Ti3Ni2Zn (P4/mmm)

The starting structure is a calculated one from the Alexandria database (agm002358358).

Method
The geometry is from r2SCAN (VASP, 450 eV cutoff) under symmetry constraints. Values from PBEsol (GPAW) and the machine-learned potential PET-OMat-S follow a separate relaxation.

Computing times, on virtual CPUs of a shared Intel Xeon server
Method | k-points | One run
r2SCAN (VASP) | 13×13×5 | not given
r2SCAN (GPAW) | 13×13×5 | 3.3 min on 8 CPUs
PBEsol (GPAW) | 13×13×5 | 1.7 min on 4 CPUs
mBEEF (VASP) | 13×13×5 | not given
PET-OMat-S | n/a | under 1 s on 1 CPU
One run is the wall time to compute the 6-atom cell from scratch, at fixed geometry with those k-points, plus any analysis of its bands, orbitals and charges, which differs between methods.

A machine-learned potential finds that this structure, once disturbed, distorts and gains at least 9 meV per atom. The properties listed below are for a state with no moment on Ni. The density of states is a broadened average over interpolated bands, and can be 20% or more from the value at the Fermi level itself. The k-mesh alone can make changes of about 3% in the density of states, so its trend here is hardly resolved.

Structure
The crystal is tetragonal (P4/mmm). Its primitive cell in JSON:
{"lattice_angstrom": [[0.0, 2.1385, -2.1385], [0.0, 2.1385, 2.1385], [9.1793, 0.0, 0.0]], "species": ["Ti", "Ti", "Ti", "Ni", "Ni", "Zn"], "fractional": [[0.0, 0.0, 0.0], [0.0, 0.0, 0.3185], [0.0, 0.0, 0.6815], [0.5, 0.5, 0.1606], [0.5, 0.5, 0.8394], [0.5, 0.5, 0.5]]}

Properties
Formation energy (eV/atom): r2SCAN gives −0.285, PBEsol gives −0.302, PET-OMat-S gives −0.299
Volume per atom (Å³): r2SCAN gives 13.99, PBEsol gives 13.69, PET-OMat-S gives 14.23
Bulk modulus (GPa): PET-OMat-S gives 136
Density of states at E_F (states/eV per atom): r2SCAN gives 1.25, PBEsol gives 1.30

It has no band gap in r2SCAN, and the states at the Fermi level are mainly Ti d and Ni d.

Stability
At 0 K, PET-OMat-S finds it unstable, with imaginary vibration in a supercell of 24 atoms (down to 76i cm⁻¹).